Relaxed structures: ScHf3N4

In ScHf3N4, every Hf atom was replaced by Ti or Zr. Each began in the structure of ScHf3N4, and the atoms and the lattice relaxed within its symmetry.

ScHf3N4 (Pm-3m), relaxed in PBEsol+SOC (VASP):
{"group": "Pm-3m", "cell": {"a": 4.482}, "sites": [["Hf", "3c", 0, 0.5, 0.5], ["N", "1b", 0.5, 0.5, 0.5], ["N", "3d", 0, 0, 0.5], ["Sc", "1a", 0, 0, 0]]}

ScHf3N4 (Pm-3m), relaxed in OFR2 (VASP):
{"group": "Pm-3m", "cell": {"a": 4.491}, "sites": [["Hf", "3c", 0, 0.5, 0.5], ["N", "1b", 0.5, 0.5, 0.5], ["N", "3d", 0, 0, 0.5], ["Sc", "1a", 0, 0, 0]]}

ScHf3N4 (Pm-3m), relaxed in HISS (our DFT code):
{"group": "Pm-3m", "cell": {"a": 4.497}, "sites": [["Hf", "3c", 0, 0.5, 0.5], ["N", "1b", 0.5, 0.5, 0.5], ["N", "3d", 0, 0, 0.5], ["Sc", "1a", 0, 0, 0]]}

ScHf3N4 (Pm-3m), relaxed in HSE06 (our DFT code):
{"group": "Pm-3m", "cell": {"a": 4.508}, "sites": [["Hf", "3c", 0, 0.5, 0.5], ["N", "1b", 0.5, 0.5, 0.5], ["N", "3d", 0, 0, 0.5], ["Sc", "1a", 0, 0, 0]]}

ScHf3N4 (Pm-3m), relaxed in AM05 (SIESTA):
{"group": "Pm-3m", "cell": {"a": 4.489}, "sites": [["Hf", "3c", 0, 0.5, 0.5], ["N", "1b", 0.5, 0.5, 0.5], ["N", "3d", 0, 0, 0.5], ["Sc", "1a", 0, 0, 0]]}

ScTi3N4 (Pm-3m), relaxed in PBEsol+SOC (VASP):
{"group": "Pm-3m", "cell": {"a": 4.269}, "sites": [["N", "1b", 0.5, 0.5, 0.5], ["N", "3d", 0, 0, 0.5], ["Sc", "1a", 0, 0, 0], ["Ti", "3c", 0, 0.5, 0.5]]}

ScTi3N4 (Pm-3m), relaxed in r2SCAN (our DFT code):
{"group": "Pm-3m", "cell": {"a": 4.294}, "sites": [["N", "1b", 0.5, 0.5, 0.5], ["N", "3d", 0, 0, 0.5], ["Sc", "1a", 0, 0, 0], ["Ti", "3c", 0, 0.5, 0.5]]}

ScTi3N4 (Pm-3m), relaxed in OFR2 (VASP):
{"group": "Pm-3m", "cell": {"a": 4.284}, "sites": [["N", "1b", 0.5, 0.5, 0.5], ["N", "3d", 0, 0, 0.5], ["Sc", "1a", 0, 0, 0], ["Ti", "3c", 0, 0.5, 0.5]]}

ScTi3N4 (Pm-3m), relaxed in HISS (our DFT code):
{"group": "Pm-3m", "cell": {"a": 4.257}, "sites": [["N", "1b", 0.5, 0.5, 0.5], ["N", "3d", 0, 0, 0.5], ["Sc", "1a", 0, 0, 0], ["Ti", "3c", 0, 0.5, 0.5]]}

ScTi3N4 (Pm-3m), relaxed in HSE06 (our DFT code):
{"group": "Pm-3m", "cell": {"a": 4.27}, "sites": [["N", "1b", 0.5, 0.5, 0.5], ["N", "3d", 0, 0, 0.5], ["Sc", "1a", 0, 0, 0], ["Ti", "3c", 0, 0.5, 0.5]]}

ScZr3N4 (Pm-3m), relaxed in PBEsol+SOC (VASP):
{"group": "Pm-3m", "cell": {"a": 4.533}, "sites": [["N", "1b", 0.5, 0.5, 0.5], ["N", "3d", 0, 0, 0.5], ["Sc", "1a", 0, 0, 0], ["Zr", "3c", 0, 0.5, 0.5]]}

ScZr3N4 (Pm-3m), relaxed in OFR2 (VASP):
{"group": "Pm-3m", "cell": {"a": 4.548}, "sites": [["N", "1b", 0.5, 0.5, 0.5], ["N", "3d", 0, 0, 0.5], ["Sc", "1a", 0, 0, 0], ["Zr", "3c", 0, 0.5, 0.5]]}

ScZr3N4 (Pm-3m), relaxed in HISS (our DFT code):
{"group": "Pm-3m", "cell": {"a": 4.534}, "sites": [["N", "1b", 0.5, 0.5, 0.5], ["N", "3d", 0, 0, 0.5], ["Sc", "1a", 0, 0, 0], ["Zr", "3c", 0, 0.5, 0.5]]}

ScZr3N4 (Pm-3m), relaxed in HSE06 (our DFT code):
{"group": "Pm-3m", "cell": {"a": 4.542}, "sites": [["N", "1b", 0.5, 0.5, 0.5], ["N", "3d", 0, 0, 0.5], ["Sc", "1a", 0, 0, 0], ["Zr", "3c", 0, 0.5, 0.5]]}

ScZr3N4 (Pm-3m), relaxed in AM05 (SIESTA):
{"group": "Pm-3m", "cell": {"a": 4.536}, "sites": [["N", "1b", 0.5, 0.5, 0.5], ["N", "3d", 0, 0, 0.5], ["Sc", "1a", 0, 0, 0], ["Zr", "3c", 0, 0.5, 0.5]]}

ScTi3N4 (Pm-3m), held on the lattice of ScHf3N4, relaxed in PBEsol (our DFT code):
{"group": "Pm-3m", "cell": {"a": 4.488}, "sites": [["N", "1b", 0.5, 0.5, 0.5], ["N", "3d", 0, 0, 0.5], ["Sc", "1a", 0, 0, 0], ["Ti", "3c", 0, 0.5, 0.5]]}

ScTi3N4 (Pm-3m), held on the lattice of ScHf3N4, relaxed in PBEsol+SOC (VASP):
{"group": "Pm-3m", "cell": {"a": 4.482}, "sites": [["N", "1b", 0.5, 0.5, 0.5], ["N", "3d", 0, 0, 0.5], ["Sc", "1a", 0, 0, 0], ["Ti", "3c", 0, 0.5, 0.5]]}

ScTi3N4 (Pm-3m), held on the lattice of ScHf3N4, relaxed in r2SCAN (our DFT code):
{"group": "Pm-3m", "cell": {"a": 4.514}, "sites": [["N", "1b", 0.5, 0.5, 0.5], ["N", "3d", 0, 0, 0.5], ["Sc", "1a", 0, 0, 0], ["Ti", "3c", 0, 0.5, 0.5]]}

ScTi3N4 (Pm-3m), held on the lattice of ScHf3N4, relaxed in OFR2 (VASP):
{"group": "Pm-3m", "cell": {"a": 4.491}, "sites": [["N", "1b", 0.5, 0.5, 0.5], ["N", "3d", 0, 0, 0.5], ["Sc", "1a", 0, 0, 0], ["Ti", "3c", 0, 0.5, 0.5]]}

ScTi3N4 (Pm-3m), held on the lattice of ScHf3N4, relaxed in HISS (our DFT code):
{"group": "Pm-3m", "cell": {"a": 4.497}, "sites": [["N", "1b", 0.5, 0.5, 0.5], ["N", "3d", 0, 0, 0.5], ["Sc", "1a", 0, 0, 0], ["Ti", "3c", 0, 0.5, 0.5]]}

ScTi3N4 (Pm-3m), held on the lattice of ScHf3N4, relaxed in HSE06 (our DFT code):
{"group": "Pm-3m", "cell": {"a": 4.508}, "sites": [["N", "1b", 0.5, 0.5, 0.5], ["N", "3d", 0, 0, 0.5], ["Sc", "1a", 0, 0, 0], ["Ti", "3c", 0, 0.5, 0.5]]}
